Computed properties of Re3WS4Se4 (R3m)

Re3WS4Se4 was modelled from MoSSe (R3m; itself made from MoS2 by substitution) by replacing Mo by W, then replacing 75% of the W by Re in an ordered pattern.

How was it computed?
The geometry is from PBE+D3(BJ) (GPAW, 500 eV cutoff) under symmetry constraints.

Computing times, on virtual CPUs of a shared server
Method | k-points | One run
PBE+D3(BJ) (GPAW) | 7×7×7 | 3.6 min on 6 CPUs
One run is the wall time to compute the 12-atom cell from scratch, at fixed geometry with those k-points, plus any analysis of its bands, orbitals and charges, which differs between methods.

The density of states is a broadened average over interpolated bands, and can be 20% or more from the value at the Fermi level itself. The formation energy's elemental references include the S8 molecule.

Where are the atoms?
The crystal is trigonal, R3m (No. 160, hexagonal axes), with a = 6.348 Å, c = 18.717 Å. Its sites are S 3a (0, 0, 0.7442), 9b (0.1650, 0.3300, 0.0891); Se 9b (0.3389, 0.1695, 0.2408), 3a (0, 0, 0.5854); Re 9b (0.0296, 0.5148, 0.0041); W 3a (0, 0, 0.0047).

What does the calculation predict?
Property | PBE+D3(BJ)
Formation energy (eV/atom) | −0.414
Volume per atom (Å³) | 18.15
Density of states within 0.4 eV of E_F (states/eV per atom) | 0.39

It has no band gap in PBE+D3(BJ), and the states at the Fermi level are mainly Re d.

What is known of its stability?
Its PBE+D3(BJ) energy of mixing from WSSe and ReSSe in the R3m structure is −25 meV/atom.